Relaxed structures: Sc2GeO5

In Sc2GeO5, a fraction x of the Sc atoms was replaced by Ga. Every composition used one cell of 48 atoms with 12 of these sites, and the atoms and the lattice relaxed.

Sc4Ga2Ge3O15 (Cc), relaxed in PBEsol:
{"group": "Cc", "cell": {"a": 10.795, "b": 10.233, "c": 10.529, "beta": 93.05}, "sites": [["Ga", "4a", 0.0087, 0.3575, 0.9314], ["Ga", "4a", 0.1564, 0.1501, 0.4414], ["Ge", "4a", 0.0026, 0.353, 0.2547], ["Ge", "4a", 0.1667, 0.1078, 0.0336], ["Ge", "4a", 0.3325, 0.3896, 0.9574], ["O", "4a", 0.0203, 0.4444, 0.1132], ["O", "4a", 0.0289, 0.1969, 0.0401], ["O", "4a", 0.1382, 0.2568, 0.2858], ["O", "4a", 0.1498, 0.0473, 0.6037], ["O", "4a", 0.1661, 0.298, 0.5733], ["O", "4a", 0.1715, 0.0353, 0.8784], ["O", "4a", 0.1911, 0.3175, 0.9016], ["O", "4a", 0.3047, 0.1766, 0.0985], ["O", "4a", 0.3271, 0.4519, 0.1158], ["O", "4a", 0.3335, 0.1933, 0.4293], ["O", "4a", 0.342, 0.4549, 0.3866], ["O", "4a", 0.3609, 0.2316, 0.7252], ["O", "4a", 0.4735, 0.3039, 0.9513], ["O", "4a", 0.4927, 0.0398, 0.8875], ["O", "4a", 0.4999, 0.2294, 0.255], ["Sc", "4a", 0.174, 0.1833, 0.7433], ["Sc", "4a", 0.3233, 0.3095, 0.2573], ["Sc", "4a", 0.3447, 0.3516, 0.5636], ["Sc", "4a", 0.4908, 0.1351, 0.0718]]}

Sc7Ga5Ge6O30 (P1), relaxed in PBEsol:
48
Lattice="5.3867 -5.1199 0.0256 5.3732 5.1058 0.0375 -0.5798 0.0129 10.4537" pbc="T T T"
Ge 1.798 1.157 0.392
O 5.635 -3.145 0.581
Ga 9.032 1.496 0.688
Ga 5.278 1.412 0.789
O 7.139 1.984 0.809
O 3.29 1.837 1.043
O 1.646 -0.437 1.135
O 5.478 -0.453 1.236
O 8.827 -0.407 1.299
O 3.756 -2.432 2.279
O 5.244 2.332 2.647
Sc 7.119 3.229 2.578
Ge 5.24 -1.51 2.654
Sc 3.348 3.184 2.712
O 6.718 -2.443 3.019
O 1.624 -0.365 4.017
O 8.855 -0.477 4.093
O 5.026 -0.438 4.067
O 7.19 1.85 4.244
Ga 5.214 1.431 4.517
O 3.344 1.98 4.489
Ga 1.426 1.541 4.629
O 4.826 -3.113 4.701
Ge 8.683 1.111 4.812
Ge 1.477 -1.075 5.66
O 5.367 3.095 5.699
Sc 8.759 -1.532 5.936
Sc 4.945 -1.415 5.982
O 6.838 -2.09 6.053
O 2.935 -1.794 6.32
O 1.256 0.535 6.374
O 5.165 0.536 6.423
O 8.527 0.463 6.478
O 3.384 2.366 7.605
Ga 6.824 -3.238 7.796
Sc 3.06 -3.229 7.919
O 4.998 -2.462 7.875
Ge 4.905 1.508 7.885
O 6.396 2.421 8.145
O 1.362 0.532 9.168
O 4.722 0.522 9.343
O 8.6 0.452 9.392
O 6.966 -1.892 9.451
O 3.061 -2.071 9.715
Sc 1.141 -1.497 9.786
Sc 4.96 -1.43 9.769
Ge 8.41 -1.143 10.126
O 4.528 3.082 10.074

Ga2GeO5 (C2/c), relaxed in r2SCAN:
{"group": "C2/c", "cell": {"a": 10.526, "b": 9.929, "c": 10.135, "beta": 91.93}, "sites": [["Ga", "8f", 0.0071, 0.3611, 0.93], ["Ga", "8f", 0.1585, 0.1507, 0.4377], ["Ga", "8f", 0.1716, 0.1848, 0.741], ["Ge", "4e", 0, 0.3497, 0.25], ["Ge", "8f", 0.1685, 0.1106, 0.0391], ["O", "4e", 0, 0.2596, 0.75], ["O", "8f", 0.0151, 0.4538, 0.111], ["O", "8f", 0.024, 0.1959, 0.0502], ["O", "8f", 0.1459, 0.2628, 0.2791], ["O", "8f", 0.1552, 0.0516, 0.6053], ["O", "8f", 0.1659, 0.3057, 0.5742], ["O", "8f", 0.1736, 0.0447, 0.8757], ["O", "8f", 0.188, 0.3192, 0.8997]]}

Ga2GeO5 (C2/c), relaxed in PBEsol:
{"group": "C2/c", "cell": {"a": 10.613, "b": 9.914, "c": 10.13, "beta": 91.79}, "sites": [["Ga", "8f", 0.0061, 0.3611, 0.9299], ["Ga", "8f", 0.1594, 0.1488, 0.4373], ["Ga", "8f", 0.1713, 0.1837, 0.7394], ["Ge", "4e", 0, 0.3463, 0.25], ["Ge", "8f", 0.1687, 0.1153, 0.0373], ["O", "4e", 0, 0.2597, 0.75], ["O", "8f", 0.014, 0.4531, 0.1108], ["O", "8f", 0.0222, 0.1968, 0.0518], ["O", "8f", 0.147, 0.2605, 0.2777], ["O", "8f", 0.1573, 0.0489, 0.6043], ["O", "8f", 0.166, 0.3043, 0.5751], ["O", "8f", 0.1735, 0.0447, 0.8745], ["O", "8f", 0.1866, 0.3146, 0.9024]]}
